Relaxed structures: Ti5Co4Al

Films of Ti5Co4Al with (101) faces were cut to different thicknesses. Each has the bulk's composition, and bare surfaces. Indices refer to the conventional cell of the ordered crystal (P4/mmm). The in-plane lattice was held at the bulk's, and all atoms relaxed.

Ti5Co4Al (P4/mmm), spin-polarized, relaxed in PBEsol:
{"group": "P4/mmm", "cell": {"a": 2.868, "c": 16.236}, "sites": [["Al", "1d", 0.5, 0.5, 0.5], ["Co", "2h", 0.5, 0.5, 0.094], ["Co", "2h", 0.5, 0.5, 0.2761], ["Ti", "1a", 0, 0, 0], ["Ti", "2g", 0, 0, 0.1873], ["Ti", "2g", 0, 0, 0.3762]]}

Ti5Co4Al (P4/mmm), spin-polarized, relaxed in r2SCAN (doubtful):
{"group": "P4/mmm", "cell": {"a": 2.991, "c": 15.526}, "sites": [["Al", "1d", 0.5, 0.5, 0.5], ["Co", "2h", 0.5, 0.5, 0.0955], ["Co", "2h", 0.5, 0.5, 0.2876], ["Ti", "1a", 0, 0, 0], ["Ti", "2g", 0, 0, 0.1926], ["Ti", "2g", 0, 0, 0.3848]]}

The (101) surface of Ti5Co4Al (P4/mmm), 5.7 Å film, spin-polarized, relaxed in PBEsol:
20
Lattice="16.4851 0 0 0 2.8677 0 0 0 18.1345" pbc="T T F"
Ti 9.837 0 6.597
Co 1.243 1.434 6.96
Al 7.474 1.434 7.102
Ti 12.876 0 7.189
Co 4.792 1.434 7.497
Ti 16.045 0 7.785
Ti 2.816 0 8.099
Co 11.136 1.434 8.157
Co 13.906 1.434 8.682
Ti 5.846 0 8.935
Ti 9.12 0 9.199
Co 1.059 1.434 9.453
Ti 12.15 0 10.036
Co 3.829 1.434 9.977
Ti 15.405 0 10.349
Co 10.173 1.434 10.637
Ti 2.089 0 10.946
Al 7.492 1.434 11.032
Co 13.723 1.434 11.175
Ti 5.128 0 11.538

The (101) surface of Ti5Co4Al (P4/mmm), 5.7 Å film, spin-polarized, relaxed in r2SCAN (doubtful):
20
Lattice="15.8079 0 0 0 2.9913 0 0 0 18.1345" pbc="T T F"
Ti 9.34 0 6.586
Co 1.443 1.496 6.735
Ti 12.467 0 7.064
Al 7.082 1.496 7.174
Co 4.437 1.496 7.413
Ti 15.49 0 7.601
Co 10.804 1.496 7.98
Ti 2.611 0 8.229
Co 13.608 1.496 8.669
Ti 5.55 0 8.981
Ti 8.8 0 9.154
Co 0.743 1.496 9.465
Ti 11.74 0 9.906
Co 3.546 1.496 10.155
Ti 14.668 0 10.534
Co 9.914 1.496 10.722
Al 7.269 1.496 10.96
Ti 1.884 0 11.07
Co 12.908 1.496 11.399
Ti 5.01 0 11.549

The (101) surface of Ti5Co4Al (P4/mmm), 8.5 Å film, spin-polarized, relaxed in PBEsol:
30
Lattice="16.4851 0 0 0 2.8677 0 0 0 20.9666" pbc="T T F"
Co 1.167 1.434 6.623
Ti 9.946 0 6.971
Ti 12.979 0 7.156
Co 4.358 1.434 7.29
Ti 16.01 0 7.519
Al 7.609 1.434 7.676
Ti 2.511 0 8.008
Co 11.441 1.434 8.321
Ti 5.402 0 8.827
Co 14.25 1.434 8.77
Co 0.677 1.434 9.26
Ti 9.439 0 9.457
Co 3.516 1.434 9.841
Ti 12.54 0 10.028
Ti 15.472 0 10.483
Al 7.229 1.434 10.483
Ti 1.919 0 10.939
Co 10.943 1.434 11.125
Ti 5.02 0 11.509
Co 13.782 1.434 11.707
Ti 9.057 0 12.139
Co 0.209 1.434 12.197
Co 3.018 1.434 12.646
Ti 11.948 0 12.958
Al 6.85 1.434 13.291
Ti 14.934 0 13.448
Co 10.101 1.434 13.676
Ti 1.48 0 13.811
Ti 4.513 0 13.996
Co 13.292 1.434 14.343

The (101) surface of Ti5Co4Al (P4/mmm), 8.5 Å film, spin-polarized, relaxed in r2SCAN (doubtful):
30
Lattice="15.8079 0 0 0 2.9913 0 0 0 20.9666" pbc="T T F"
Ti 9.537 0 6.563
Co 1.386 1.496 6.616
Ti 12.405 0 7.052
Co 4.385 1.496 7.176
Al 7.23 1.496 7.266
Ti 15.446 0 7.51
Ti 2.574 0 8.092
Co 10.896 1.496 8.248
Ti 5.408 0 8.714
Co 13.656 1.496 8.733
Ti 8.908 0 9.15
Co 0.747 1.496 9.31
Ti 11.903 0 9.956
Co 3.779 1.496 9.991
Ti 14.836 0 10.483
Al 6.932 1.496 10.483
Ti 1.962 0 11.011
Co 10.086 1.496 10.976
Co 13.117 1.496 11.657
Ti 4.957 0 11.816
Co 0.209 1.496 12.234
Ti 8.457 0 12.253
Co 2.969 1.496 12.719
Ti 11.291 0 12.874
Ti 14.227 0 13.456
Al 6.635 1.496 13.7
Co 9.48 1.496 13.79
Ti 1.459 0 13.915
Ti 4.328 0 14.403
Co 12.479 1.496 14.351

The (101) surface of Ti5Co4Al (P4/mmm), 11.3 Å film, spin-polarized, relaxed in PBEsol:
40
Lattice="16.4851 0 0 0 2.8677 0 0 0 23.7986" pbc="T T F"
Co 1.186 1.434 6.612
Ti 9.914 0 7.071
Ti 12.953 0 7.121
Co 4.358 1.434 7.313
Ti 16.009 0 7.468
Al 7.587 1.434 7.749
Ti 2.51 0 8.01
Co 11.39 1.434 8.348
Co 14.23 1.434 8.695
Ti 5.382 0 8.842
Co 0.675 1.434 9.232
Ti 9.414 0 9.555
Co 3.535 1.434 9.877
Ti 12.53 0 9.983
Ti 15.459 0 10.406
Al 7.17 1.434 10.545
Ti 1.896 0 10.929
Co 10.962 1.434 11.185
Ti 4.909 0 11.638
Co 13.801 1.434 11.68
Co 0.152 1.434 12.119
Ti 9.044 0 12.161
Co 2.99 1.434 12.613
Ti 12.056 0 12.87
Al 6.782 1.434 13.253
Ti 14.978 0 13.393
Ti 1.422 0 13.816
Co 10.417 1.434 13.921
Ti 4.538 0 14.243
Co 13.278 1.434 14.567
Ti 8.57 0 14.957
Co 16.208 1.434 15.104
Co 2.563 1.434 15.45
Ti 11.442 0 15.788
Al 6.366 1.434 16.049
Ti 14.429 0 16.331
Co 9.595 1.434 16.485
Ti 0.999 0 16.677
Ti 4.039 0 16.727
Co 12.766 1.434 17.187
